Relaxed structures: Zr4CoNi

Films of Zr4CoNi with (100) faces were cut to different thicknesses. Each has the bulk's composition, and bare surfaces. The in-plane lattice was held at the bulk's, and all atoms relaxed.

The (100) surface of Zr4CoNi (I422), 6.3 Å film, relaxed in r2SCAN:
12
Lattice="6.3841 0 0 0 5.3697 0 0 0 18.2747" pbc="T T F"
Zr 1.332 1.406 6.659
Zr 5.052 3.964 6.659
Ni 3.192 0 7.549
Co 3.192 2.685 7.562
Zr 5.367 1.327 8.568
Zr 1.017 4.043 8.568
Zr 2.175 1.358 9.706
Zr 4.209 4.012 9.706
Co 0 0 10.712
Ni 0 2.685 10.726
Zr 4.524 1.279 11.616
Zr 1.86 4.091 11.616

The (100) surface of Zr4CoNi (I422), 6.3 Å film, relaxed in PBEsol:
12
Lattice="6.342 0 0 0 5.2558 0 0 0 18.2747" pbc="T T F"
Zr 1.272 1.374 6.689
Zr 5.07 3.881 6.689
Ni 3.171 0 7.533
Co 3.171 2.628 7.53
Zr 5.323 1.298 8.585
Zr 1.019 3.957 8.585
Zr 2.152 1.329 9.689
Zr 4.19 3.926 9.689
Co 0 0 10.745
Ni 0 2.628 10.742
Zr 4.443 1.253 11.586
Zr 1.899 4.002 11.586

The (100) surface of Zr4CoNi (I422), 9.5 Å film, relaxed in r2SCAN:
18
Lattice="6.3841 0 0 0 5.3697 0 0 0 21.4455" pbc="T T F"
Zr 1.548 1.439 6.56
Zr 4.836 3.93 6.56
Ni 3.192 0 7.771
Co 3.192 2.685 7.855
Zr 5.461 1.324 8.31
Zr 0.923 4.046 8.31
Zr 1.952 1.337 9.687
Zr 4.432 4.032 9.687
Co 0 0 10.723
Ni 0 2.685 10.723
Zr 4.432 1.337 11.758
Zr 1.952 4.032 11.758
Zr 0.923 1.324 13.135
Zr 5.461 4.046 13.135
Co 3.192 2.685 13.59
Ni 3.192 0 13.674
Zr 4.836 1.439 14.885
Zr 1.548 3.93 14.885

The (100) surface of Zr4CoNi (I422), 9.5 Å film, relaxed in PBEsol:
18
Lattice="6.342 0 0 0 5.2558 0 0 0 21.4455" pbc="T T F"
Zr 1.37 1.407 6.615
Zr 4.972 3.848 6.615
Ni 3.171 0 7.63
Co 3.171 2.628 7.697
Zr 5.392 1.296 8.461
Zr 0.95 3.96 8.461
Zr 2.053 1.317 9.673
Zr 4.289 3.939 9.673
Co 0 0 10.723
Ni 0 2.628 10.723
Zr 4.289 1.317 11.772
Zr 2.053 3.939 11.772
Zr 0.95 1.296 12.985
Zr 5.392 3.96 12.985
Co 3.171 2.628 13.749
Ni 3.171 0 13.816
Zr 4.972 1.407 14.83
Zr 1.37 3.848 14.83

The (100) surface of Zr4CoNi (I422), 12.7 Å film, relaxed in r2SCAN:
24
Lattice="6.3841 0 0 0 5.3697 0 0 0 24.6164" pbc="T T F"
Zr 1.397 1.434 6.584
Zr 4.987 3.935 6.584
Ni 3.192 0 7.586
Co 3.192 2.685 7.663
Zr 5.414 1.325 8.465
Zr 0.97 4.045 8.465
Zr 2.068 1.344 9.635
Zr 4.316 4.026 9.635
Co 0 0 10.785
Ni 0 2.685 10.751
Zr 4.279 1.338 11.734
Zr 2.105 4.032 11.734
Zr 1.087 1.347 12.882
Zr 5.297 4.023 12.882
Co 3.192 2.685 13.831
Ni 3.192 0 13.865
Zr 5.26 1.341 14.981
Zr 1.124 4.029 14.981
Zr 2.222 1.36 16.152
Zr 4.162 4.009 16.152
Co 0 0 16.954
Ni 0 2.685 17.031
Zr 4.589 1.251 18.033
Zr 1.795 4.119 18.033

The (100) surface of Zr4CoNi (I422), 12.7 Å film, relaxed in PBEsol:
24
Lattice="6.342 0 0 0 5.2558 0 0 0 24.6164" pbc="T T F"
Zr 1.295 1.39 6.656
Zr 5.047 3.866 6.656
Ni 3.171 0 7.556
Co 3.171 2.628 7.598
Zr 5.351 1.297 8.542
Zr 0.991 3.959 8.542
Zr 2.094 1.318 9.654
Zr 4.248 3.938 9.654
Co 0 0 10.795
Ni 0 2.628 10.758
Zr 4.233 1.31 11.734
Zr 2.109 3.946 11.734
Zr 1.062 1.318 12.882
Zr 5.28 3.938 12.882
Co 3.171 2.628 13.821
Ni 3.171 0 13.858
Zr 5.265 1.31 14.963
Zr 1.077 3.946 14.963
Zr 2.18 1.331 16.075
Zr 4.162 3.925 16.075
Co 0 0 17.019
Ni 0 2.628 17.061
Zr 4.466 1.238 17.96
Zr 1.876 4.018 17.96
